Relaxed structures: CdZnO2

Biaxial strain was applied to CdZnO2 in the (0001) plane. Positive strain is tensile. Indices refer to the conventional cell of the ordered crystal (P3m1). The atoms and the rest of the lattice relaxed, so that the only stress is the imposed one.

CdZnO2 (P3m1), +1.5% biaxial strain in the (0001) plane, relaxed in r2SCAN (VASP):
{"group": "P3m1", "cell": {"a": 3.447, "c": 11.096}, "sites": [["Cd", "1a", 0, 0, 0.2658], ["Cd", "1c", "2/3", "1/3", 0.9892], ["O", "1a", 0, 0, 0.4661], ["O", "1a", 0, 0, 0.9122], ["O", "1c", "2/3", "1/3", 0.1875], ["O", "1c", "2/3", "1/3", 0.69], ["Zn", "1a", 0, 0, 0.7364], ["Zn", "1c", "2/3", "1/3", 0.5133]]}

CdZnO2 (P3m1), +1.5% biaxial strain in the (0001) plane, relaxed in PBEsol (VASP):
{"group": "P3m1", "cell": {"a": 3.435, "c": 11.076}, "sites": [["Cd", "1a", 0, 0, 0.2658], ["Cd", "1c", "2/3", "1/3", 0.9898], ["O", "1a", 0, 0, 0.4656], ["O", "1a", 0, 0, 0.9126], ["O", "1c", "2/3", "1/3", 0.1873], ["O", "1c", "2/3", "1/3", 0.69], ["Zn", "1a", 0, 0, 0.7367], ["Zn", "1c", "2/3", "1/3", 0.5128]]}

CdZnO2 (P3m1), +3% biaxial strain in the (0001) plane, relaxed in r2SCAN (VASP):
{"group": "P3m1", "cell": {"a": 3.497, "c": 10.9}, "sites": [["Cd", "1a", 0, 0, 0.2631], ["Cd", "1c", "2/3", "1/3", 0.9864], ["O", "1a", 0, 0, 0.468], ["O", "1a", 0, 0, 0.9146], ["O", "1c", "2/3", "1/3", 0.1894], ["O", "1c", "2/3", "1/3", 0.692], ["Zn", "1a", 0, 0, 0.7352], ["Zn", "1c", "2/3", "1/3", 0.5119]]}

CdZnO2 (P3m1), +3% biaxial strain in the (0001) plane, relaxed in PBEsol (VASP):
{"group": "P3m1", "cell": {"a": 3.486, "c": 10.88}, "sites": [["Cd", "1a", 0, 0, 0.2633], ["Cd", "1c", "2/3", "1/3", 0.987], ["O", "1a", 0, 0, 0.4678], ["O", "1a", 0, 0, 0.9147], ["O", "1c", "2/3", "1/3", 0.1893], ["O", "1c", "2/3", "1/3", 0.6921], ["Zn", "1a", 0, 0, 0.7349], ["Zn", "1c", "2/3", "1/3", 0.5116]]}

CdZnO2 (P3m1), +4.5% biaxial strain in the (0001) plane, relaxed in r2SCAN (VASP):
{"group": "P3m1", "cell": {"a": 3.548, "c": 10.673}, "sites": [["Cd", "1a", 0, 0, 0.2601], ["Cd", "1c", "2/3", "1/3", 0.9829], ["O", "1a", 0, 0, 0.4707], ["O", "1a", 0, 0, 0.9168], ["O", "1c", "2/3", "1/3", 0.1919], ["O", "1c", "2/3", "1/3", 0.6945], ["Zn", "1a", 0, 0, 0.733], ["Zn", "1c", "2/3", "1/3", 0.5107]]}

CdZnO2 (P3m1), +4.5% biaxial strain in the (0001) plane, relaxed in PBEsol (VASP):
{"group": "P3m1", "cell": {"a": 3.536, "c": 10.656}, "sites": [["Cd", "1a", 0, 0, 0.2604], ["Cd", "1c", "2/3", "1/3", 0.9836], ["O", "1a", 0, 0, 0.4704], ["O", "1a", 0, 0, 0.917], ["O", "1c", "2/3", "1/3", 0.1917], ["O", "1c", "2/3", "1/3", 0.6945], ["Zn", "1a", 0, 0, 0.7326], ["Zn", "1c", "2/3", "1/3", 0.5103]]}

CdZnO2 (P3m1), +4.5% biaxial strain in the (0001) plane, other dimensions held, relaxed in r2SCAN (VASP):
{"group": "P3m1", "cell": {"a": 3.548, "c": 11.269}, "sites": [["Cd", "1a", 0, 0, 0.2631], ["Cd", "1c", "2/3", "1/3", 0.9875], ["O", "1a", 0, 0, 0.4653], ["O", "1a", 0, 0, 0.9141], ["O", "1c", "2/3", "1/3", 0.1881], ["O", "1c", "2/3", "1/3", 0.6905], ["Zn", "1a", 0, 0, 0.7379], ["Zn", "1c", "2/3", "1/3", 0.514]]}

CdZnO2 (P3m1), +4.5% biaxial strain in the (0001) plane, other dimensions held, relaxed in PBEsol (VASP):
{"group": "P3m1", "cell": {"a": 3.536, "c": 11.253}, "sites": [["Cd", "1a", 0, 0, 0.2631], ["Cd", "1c", "2/3", "1/3", 0.9882], ["O", "1a", 0, 0, 0.4647], ["O", "1a", 0, 0, 0.9146], ["O", "1c", "2/3", "1/3", 0.188], ["O", "1c", "2/3", "1/3", 0.6905], ["Zn", "1a", 0, 0, 0.7381], ["Zn", "1c", "2/3", "1/3", 0.5134]]}
